Relaxed structures: Ga2Se3

Biaxial strain was applied to Ga2Se3 in the (001) plane. Positive strain is tensile. The atoms and the rest of the lattice relaxed, so that the only stress is the imposed one.

Ga2Se3 (Cc), -0.75% biaxial strain in the (001) plane, relaxed in PBEsol (GPAW):
{"group": "Cc", "cell": {"a": 6.614, "b": 11.576, "c": 6.662, "beta": 108.7}, "sites": [["Ga", "4a", 0.0008, 0.4139, 0.002], ["Ga", "4a", 0.0299, 0.2487, 0.5056], ["Se", "4a", 0.1263, 0.0806, 0.3565], ["Se", "4a", 0.1378, 0.2343, 0.8941], ["Se", "4a", 0.1755, 0.4223, 0.3894]]}

Ga2Se3 (Cc), -1.5% biaxial strain in the (001) plane, relaxed in PBEsol (GPAW):
{"group": "Cc", "cell": {"a": 6.564, "b": 11.489, "c": 6.671, "beta": 108.52}, "sites": [["Ga", "4a", 0.4702, 0.2512, 0.9937], ["Ga", "4a", 0.4988, 0.0863, 0.4973], ["Se", "4a", 0.3222, 0.0776, 0.1111], ["Se", "4a", 0.3638, 0.2674, 0.6064], ["Se", "4a", 0.3748, 0.4204, 0.1439]]}

Ga2Se3 (Cc), -2.25% biaxial strain in the (001) plane, relaxed in PBEsol (GPAW):
{"group": "Cc", "cell": {"a": 6.514, "b": 11.401, "c": 6.68, "beta": 108.33}, "sites": [["Ga", "4a", 0.4702, 0.2511, 0.9928], ["Ga", "4a", 0.4984, 0.0864, 0.4966], ["Se", "4a", 0.32, 0.0775, 0.1115], ["Se", "4a", 0.3652, 0.269, 0.6067], ["Se", "4a", 0.376, 0.4212, 0.1448]]}

Ga2Se3 (Cc), -2.25% biaxial strain in the (001) plane, other dimensions held, relaxed in PBEsol (GPAW):
{"group": "Cc", "cell": {"a": 6.514, "b": 11.401, "c": 6.638, "beta": 108.48}, "sites": [["Ga", "4a", 0.4704, 0.2515, 0.9934], ["Ga", "4a", 0.4986, 0.0864, 0.4971], ["Se", "4a", 0.3193, 0.0776, 0.1104], ["Se", "4a", 0.3651, 0.2693, 0.6056], ["Se", "4a", 0.3764, 0.4216, 0.1459]]}
